Relaxed structures: BaCdPF

In BaCdPF, every P atom was replaced by As or Bi. Each began in the structure of BaCdPF, and the atoms and the lattice relaxed within its symmetry.

BaCdPF (P4/nmm), relaxed in PBEsol (VASP):
{"group": "P4/nmm", "origin": 2, "cell": {"a": 4.297, "c": 9.359}, "sites": [["Ba", "2c", 0.25, 0.25, 0.6596], ["Cd", "2a", 0.25, 0.75, 0], ["F", "2b", 0.25, 0.75, 0.5], ["P", "2c", 0.25, 0.25, 0.1723]]}

BaCdPF (P4/nmm), relaxed in optB88-vdW (CP2K):
{"group": "P4/nmm", "origin": 2, "cell": {"a": 4.393, "c": 9.598}, "sites": [["Ba", "2c", 0.25, 0.25, 0.6591], ["Cd", "2a", 0.25, 0.75, 0], ["F", "2b", 0.25, 0.75, 0.5], ["P", "2c", 0.25, 0.25, 0.173]]}

BaCdAsF (P4/nmm), relaxed in PBEsol (VASP):
{"group": "P4/nmm", "origin": 2, "cell": {"a": 4.379, "c": 9.411}, "sites": [["As", "2c", 0.25, 0.25, 0.1799], ["Ba", "2c", 0.25, 0.25, 0.6547], ["Cd", "2a", 0.25, 0.75, 0], ["F", "2b", 0.25, 0.75, 0.5]]}

BaCdAsF (P4/nmm), relaxed in optB88-vdW (CP2K):
{"group": "P4/nmm", "origin": 2, "cell": {"a": 4.481, "c": 9.646}, "sites": [["As", "2c", 0.25, 0.25, 0.1804], ["Ba", "2c", 0.25, 0.25, 0.6539], ["Cd", "2a", 0.25, 0.75, 0], ["F", "2b", 0.25, 0.75, 0.5]]}

BaCdBiF (P4/nmm), relaxed in PBEsol (VASP):
{"group": "P4/nmm", "origin": 2, "cell": {"a": 4.631, "c": 9.629}, "sites": [["Ba", "2c", 0.25, 0.25, 0.6377], ["Bi", "2c", 0.25, 0.25, 0.1955], ["Cd", "2a", 0.25, 0.75, 0], ["F", "2b", 0.25, 0.75, 0.5]]}

BaCdBiF (P4/nmm), relaxed in PBE (GPAW):
{"group": "P4/nmm", "origin": 2, "cell": {"a": 4.712, "c": 10.007}, "sites": [["Ba", "2c", 0.25, 0.25, 0.6378], ["Bi", "2c", 0.25, 0.25, 0.1907], ["Cd", "2a", 0.25, 0.75, 0], ["F", "2b", 0.25, 0.75, 0.5]]}

BaCdBiF (P4/nmm), relaxed in optB88-vdW (CP2K):
{"group": "P4/nmm", "origin": 2, "cell": {"a": 4.76, "c": 9.904}, "sites": [["Ba", "2c", 0.25, 0.25, 0.6361], ["Bi", "2c", 0.25, 0.25, 0.1961], ["Cd", "2a", 0.25, 0.75, 0], ["F", "2b", 0.25, 0.75, 0.5]]}

BaCdAsF (P4/nmm), held on the lattice of BaCdPF, relaxed in PBEsol (VASP):
{"group": "P4/nmm", "origin": 2, "cell": {"a": 4.297, "c": 9.358}, "sites": [["As", "2c", 0.25, 0.25, 0.1821], ["Ba", "2c", 0.25, 0.25, 0.6568], ["Cd", "2a", 0.25, 0.75, 0], ["F", "2b", 0.25, 0.75, 0.5]]}

BaCdAsF (P4/nmm), held on the lattice of BaCdPF, relaxed in r2SCAN (VASP):
{"group": "P4/nmm", "origin": 2, "cell": {"a": 4.349, "c": 9.517}, "sites": [["As", "2c", 0.25, 0.25, 0.179], ["Ba", "2c", 0.25, 0.25, 0.6552], ["Cd", "2a", 0.25, 0.75, 0], ["F", "2b", 0.25, 0.75, 0.5]]}

BaCdAsF (P4/nmm), held on the lattice of BaCdPF, relaxed in optB88-vdW (CP2K):
{"group": "P4/nmm", "origin": 2, "cell": {"a": 4.393, "c": 9.598}, "sites": [["As", "2c", 0.25, 0.25, 0.1824], ["Ba", "2c", 0.25, 0.25, 0.656], ["Cd", "2a", 0.25, 0.75, 0], ["F", "2b", 0.25, 0.75, 0.5]]}
